Relaxed structures: Ru2Cu5Al5

Biaxial strain was applied to Ru2Cu5Al5 in the (0001) plane. Positive strain is tensile. The atoms and the rest of the lattice relaxed, so that the only stress is the imposed one.

Ru2Cu5Al5 (R3), -2% biaxial strain in the (0001) plane, relaxed in PBE (VASP):
{"group": "R3", "cell": {"a": 4.591, "c": 26.148}, "sites": [["Al", "3a", 0, 0, 0.3248], ["Al", "3a", 0, 0, 0.8379], ["Al", "9b", 0.0022, 0.6748, 0.7499], ["Cu", "3a", 0, 0, 0.1721], ["Cu", "3a", 0, 0, 0.6657], ["Cu", "9b", 0.0037, 0.3543, 0.25], ["Ru", "3a", 0, 0, 0.0077], ["Ru", "3a", 0, 0, 0.4918]]}

Ru2Cu5Al5 (R3), -1% biaxial strain in the (0001) plane, relaxed in PBE (VASP):
{"group": "R3", "cell": {"a": 4.638, "c": 25.954}, "sites": [["Al", "3a", 0, 0, 0.1622], ["Al", "3a", 0, 0, 0.6756], ["Al", "9b", 0.0077, 0.6693, 0.9168], ["Cu", "3a", 0, 0, 0.3335], ["Cu", "3a", 0, 0, 0.8277], ["Cu", "9b", 0.0257, 0.3374, 0.0832], ["Ru", "3a", 0, 0, 0.5082], ["Ru", "3a", 0, 0, 0.9927]]}

Ru2Cu5Al5 (R3), +1% biaxial strain in the (0001) plane, relaxed in PBE (VASP):
{"group": "R3", "cell": {"a": 4.732, "c": 25.573}, "sites": [["Al", "3a", 0, 0, 0.1626], ["Al", "3a", 0, 0, 0.6769], ["Al", "9b", 0.006, 0.6699, 0.9169], ["Cu", "3a", 0, 0, 0.3322], ["Cu", "3a", 0, 0, 0.8267], ["Cu", "9b", 0.039, 0.3377, 0.0831], ["Ru", "3a", 0, 0, 0.5082], ["Ru", "3a", 0, 0, 0.9932]]}

Ru2Cu5Al5 (R3), +2% biaxial strain in the (0001) plane, relaxed in PBE (VASP):
{"group": "R3", "cell": {"a": 4.779, "c": 25.388}, "sites": [["Al", "3a", 0, 0, 0.322], ["Al", "3a", 0, 0, 0.8371], ["Al", "9b", 0.0012, 0.6633, 0.4163], ["Cu", "3a", 0, 0, 0.1742], ["Cu", "3a", 0, 0, 0.6684], ["Cu", "9b", 0.0043, 0.3828, 0.2503], ["Ru", "3a", 0, 0, 0.0067], ["Ru", "3a", 0, 0, 0.4918]]}

Ru2Cu5Al5 (R3), +2% biaxial strain in the (0001) plane, other dimensions held, relaxed in PBE (VASP):
{"group": "R3", "cell": {"a": 4.779, "c": 25.762}, "sites": [["Al", "3a", 0, 0, 0.3223], ["Al", "3a", 0, 0, 0.8371], ["Al", "9b", 0.0021, 0.6635, 0.4163], ["Cu", "3a", 0, 0, 0.1741], ["Cu", "3a", 0, 0, 0.6681], ["Cu", "9b", 0.0039, 0.3806, 0.2503], ["Ru", "3a", 0, 0, 0.0071], ["Ru", "3a", 0, 0, 0.4914]]}
